Relaxed structures: RuZr

The outermost plane of Ru on both faces of a (110) film of RuZr was replaced by Co, Mo or Pt. The film has 10 atoms in its cell. They relaxed, at the in-plane lattice that an earlier step gave it.

A (110) film of RuZr, about 11 Å thick, relaxed in PBEsol (GPAW):
10
Lattice="3.2295 0 0 0 4.5672 0 0 0 22.1423" pbc="T T F"
Zr 1.615 0 6.468
Ru 0 2.284 6.685
Ru 0 0 8.779
Zr 1.615 2.284 8.769
Zr 1.615 0 11.071
Ru 0 2.284 11.071
Ru 0 0 13.364
Zr 1.615 2.284 13.373
Ru 0 2.284 15.457
Zr 1.615 0 15.674

A (110) film of RuZr, about 11 Å thick, with Co for the outermost Ru, relaxed in PBEsol (GPAW):
10
Lattice="3.2295 0 0 0 4.5672 0 0 0 22.2066" pbc="T T F"
Zr 1.615 0 6.546
Co 0 2.284 6.852
Ru 0 0 8.791
Zr 1.615 2.284 8.798
Zr 1.615 0 11.103
Ru 0 2.284 11.103
Ru 0 0 13.415
Zr 1.615 2.284 13.408
Co 0 2.284 15.355
Zr 1.615 0 15.66

A (110) film of RuZr, about 11 Å thick, with Mo for the outermost Ru, relaxed in PBEsol (GPAW):
10
Lattice="3.2295 0 0 0 4.5672 0 0 0 22.2066" pbc="T T F"
Zr 1.615 0 6.501
Mo 0 2.284 6.527
Ru 0 0 8.808
Zr 1.615 2.284 8.826
Zr 1.615 0 11.103
Ru 0 2.284 11.103
Ru 0 0 13.398
Zr 1.615 2.284 13.381
Zr 1.615 0 15.705
Mo 0 2.284 15.679

A (110) film of RuZr, about 11 Å thick, with Pt for the outermost Ru, relaxed in PBEsol (GPAW):
10
Lattice="3.2295 0 0 0 4.5672 0 0 0 22.2066" pbc="T T F"
Zr 1.615 0 6.44
Pt 0 2.284 6.644
Ru 0 0 8.745
Zr 1.615 2.284 8.844
Zr 1.615 0 11.103
Ru 0 2.284 11.103
Zr 1.615 2.284 13.362
Ru 0 0 13.462
Pt 0 2.284 15.562
Zr 1.615 0 15.767
